Relaxed structures: SrPd2InSn

Films of SrPd2InSn with (100) faces were cut to different thicknesses. Each has the bulk's composition, and bare surfaces. Indices refer to the conventional cell of the ordered crystal (P4/nmm). The in-plane lattice was held at the bulk's, and all atoms relaxed.

SrPd2InSn (P4/nmm), relaxed in r2SCAN:
{"group": "P4/nmm", "origin": 2, "cell": {"a": 4.649, "c": 10.801}, "sites": [["In", "2b", 0.25, 0.75, 0.5], ["Pd", "2a", 0.25, 0.75, 0], ["Pd", "2c", 0.25, 0.25, 0.3657], ["Sn", "2c", 0.25, 0.25, 0.1209], ["Sr", "2c", 0.25, 0.25, 0.7589]]}

The (100) surface of SrPd2InSn (P4/nmm), 4.7 Å film, relaxed in PBEsol:
10
Lattice="4.6059 0 0 0 10.7374 0 0 0 15.3319" pbc="T T F"
In 2.303 4.485 5.952
Sr 0 7.844 6.404
Sn 0 1.738 6.663
Pd 2.303 0.515 7.092
Pd 0 4.404 7.367
Pd 2.303 6.333 7.965
Pd 0 10.223 8.24
Sn 2.303 9 8.669
Sr 2.303 2.893 8.928
In 0 6.253 9.38

The (100) surface of SrPd2InSn (P4/nmm), 7.0 Å film, relaxed in PBEsol:
15
Lattice="4.6059 0 0 0 10.7374 0 0 0 17.6638" pbc="T T F"
Sn 0 1.252 6.356
Pd 0 3.86 6.62
In 2.303 5.302 6.55
Sr 0 8.242 6.669
Pd 2.303 0.134 6.758
Pd 0 0.031 8.832
Sr 2.303 2.545 8.832
In 0 5.339 8.832
Pd 2.303 6.826 8.832
Sn 2.303 9.401 8.832
Pd 2.303 0.134 10.906
Pd 0 3.86 11.044
Sr 0 8.242 10.994
In 2.303 5.302 11.113
Sn 0 1.252 11.307

The (100) surface of SrPd2InSn (P4/nmm), 7.0 Å film, relaxed in r2SCAN:
15
Lattice="4.6487 0 0 0 10.8021 0 0 0 17.6638" pbc="T T F"
Sn 0 1.248 6.347
In 2.324 5.346 6.541
Pd 0 3.882 6.611
Sr 0 8.293 6.626
Pd 2.324 0.132 6.741
Pd 0 0.028 8.832
Sr 2.324 2.558 8.832
In 0 5.37 8.832
Pd 2.324 6.87 8.832
Sn 2.324 9.465 8.832
Pd 2.324 0.132 10.923
Sr 0 8.293 11.038
Pd 0 3.882 11.052
In 2.324 5.346 11.123
Sn 0 1.248 11.317

The (100) surface of SrPd2InSn (P4/nmm), 9.3 Å film, relaxed in PBEsol:
20
Lattice="4.6059 0 0 0 10.7374 0 0 0 19.9957" pbc="T T F"
Sn 0 1.384 6.12
In 2.303 5.369 6.619
Pd 0 3.949 6.725
Pd 2.303 0.234 6.766
Sr 0 8.297 6.8
Pd 0 0.105 8.476
Sr 2.303 2.584 8.755
In 0 5.449 8.94
Pd 2.303 6.98 8.853
Sn 2.303 9.625 9.042
Sn 0 1.112 10.953
Pd 0 3.757 11.143
In 2.303 5.288 11.055
Sr 0 8.154 11.24
Pd 2.303 10.632 11.52
Sr 2.303 2.441 13.195
Pd 0 10.504 13.23
Pd 2.303 6.788 13.271
In 0 5.368 13.377
Sn 2.303 9.354 13.875

The (100) surface of SrPd2InSn (P4/nmm), 9.3 Å film, relaxed in r2SCAN:
20
Lattice="4.6487 0 0 0 10.8021 0 0 0 19.9957" pbc="T T F"
Sn 0 1.376 6.116
In 2.324 5.407 6.588
Pd 2.324 0.234 6.747
Pd 0 3.971 6.701
Sr 0 8.351 6.742
Pd 0 0.097 8.488
Sr 2.324 2.594 8.754
Pd 2.324 7.007 8.84
In 0 5.478 8.926
Sn 2.324 9.672 9.016
Sn 0 1.13 10.979
In 2.324 5.325 11.07
Pd 0 3.795 11.156
Sr 0 8.208 11.242
Pd 2.324 10.705 11.508
Pd 0 10.568 13.249
Sr 2.324 2.451 13.254
Pd 2.324 6.831 13.294
In 0 5.395 13.408
Sn 2.324 9.426 13.88
